Tetragonal CaY2Ge2 from first principles

CaY2Ge2 was built from MgY2Ge2 (P4/mbm) by replacing Mg by Ca.

Method
We optimised the atoms and lattice with plane-wave PBE in GPAW, keeping the symmetry. For comparison we relaxed it with the machine-learned potential PET-OMat-S.

Computing times, on virtual CPUs of a shared server
Method | k-points | One run
PBE (GPAW) | 4×4×7 | 3 min on 4 CPUs
PET-OMat-S | n/a | under 1 s on 1 CPU
One run is the wall time to compute the 10-atom cell from scratch, at fixed geometry with those k-points, plus any analysis of its bands, orbitals and charges, which differs between methods.

The density of states is a broadened average over interpolated bands, and can be 20% or more from the value at the Fermi level itself.

Structure
The crystal is tetragonal, P4/mbm (No. 127), with a = 7.610 Å, c = 4.303 Å. Its sites are Ca 2a (0, 0, 0); Ge 4g (0.120, 0.380, 0); Y 4h (0.324, 0.176, 1/2).

Stability
At 0 K, PET-OMat-S finds no imaginary vibration in a supercell of 20 atoms.

Properties
Method | Formation energy (eV/atom) | Volume per atom (Å³) | Bulk modulus (GPa) | Density of states at E_F (states/eV per atom)
PBE | −0.745 | 24.92 | n/a | 0.40
PET-OMat-S | −0.746 | 24.93 | 62 | n/a

It has no band gap in PBE.